Computed properties of Ir4As4TeS3 (R3)

This crystal was modelled from IrBiTe (P213) by replacing 75% of the Te by S in an ordered pattern, then replacing Bi by As.

How was it computed?
HSE06: hybrid DFT (VASP), gave the structure
r2SCAN: meta-GGA DFT (VASP), relaxed for itself
MACE-MPA-0+D3(BJ): machine-learned potential, relaxed for itself

Computing times, on virtual CPUs of a shared AMD EPYC server
Method | k-points | One run
HSE06 (VASP) | 2×2×2 | 5.9 min on 2 CPUs
r2SCAN (VASP) | 4×4×4 | 2.7 min on 1 CPU
MS-B86bl (VASP) | 4×4×4 | 2.5 min on 1 CPU
revPBE0 (VASP) | 2×2×2 | 6.9 min on 1 CPU
MACE-MPA-0+D3(BJ) | n/a | under 1 s on 1 CPU
One run is the wall time to compute the 12-atom cell from scratch, at fixed geometry with those k-points, plus any analysis of its bands, orbitals and charges, which differs between methods. Semilocal runs correct the energies, forces and stresses of HSE06 (VASP) for a coarse k-mesh, and a single run's time leaves them out.

Spin-orbit coupling is left out of the properties listed below, though the crystal holds Ir and Te. The formation energy's elemental references include the S8 molecule. Optical values are for the mean permittivity over polarisations, from direct transitions, broadened by 0.1 eV or more, and lack excitons, local fields and phonons. They have a k-mesh of their own (6×6×6), which can leave them a few per cent off. For HSE06 they come from its own bands, often on a coarser mesh. The onset of absorption is not the band gap. In tests on known crystals, it was typically 23% too low in PBEsol and 8% too low in r2SCAN, but 9% too high with the hybrid HSE06. In tests on transparent crystals, the index at 589 nm was typically 11% too high in PBEsol and 6% too high in r2SCAN, and 3 or 4% off with the hybrid HSE06. The HSE06 k-mesh is coarse, which can put its gap about 0.1 eV off.

Where are the atoms?
Trigonal, R3 (No. 146, hexagonal axes), with a = 8.402 Å, c = 10.037 Å
S 9b (0.2582, 0.2416, 0.1288)
Te 3a (0, 0, 0.6190)
Ir 9b (0.0077, 0.5063, 0.0003), 3a (0, 0, 0.0022)
As 9b (0.4072, 0.0882, 0.2067), 3a (0, 0, 0.3714)

What is known of its stability?
At 0 K, PBEsol in the program VASP finds no imaginary vibration at the zone centre.

What does the calculation predict?
Band gap (eV): HSE06 gives 1.99, r2SCAN gives 1.40
Formation energy (eV/atom): HSE06 gives −0.702, r2SCAN gives −0.600, MACE-MPA-0+D3(BJ) gives −0.570
Volume per atom (Å³): HSE06 gives 17.05, r2SCAN gives 17.36, MACE-MPA-0+D3(BJ) gives 17.19
Onset of strong absorption (10 per μm), in eV: HSE06 gives 2.78, r2SCAN gives 2.20
Reflectance at 589 nm (%): HSE06 gives 34.9, r2SCAN gives 43.5
Refractive index at 589 nm: HSE06 gives 3.88, r2SCAN gives 4.85

In HSE06 the gap is indirect; the conduction edge is mainly As p and S p. revPBE0 typically makes a semiconductor's gap 0.6 eV too wide. The hybrid revPBE0 in the program VASP disagrees on the band gap, giving 2.72 eV.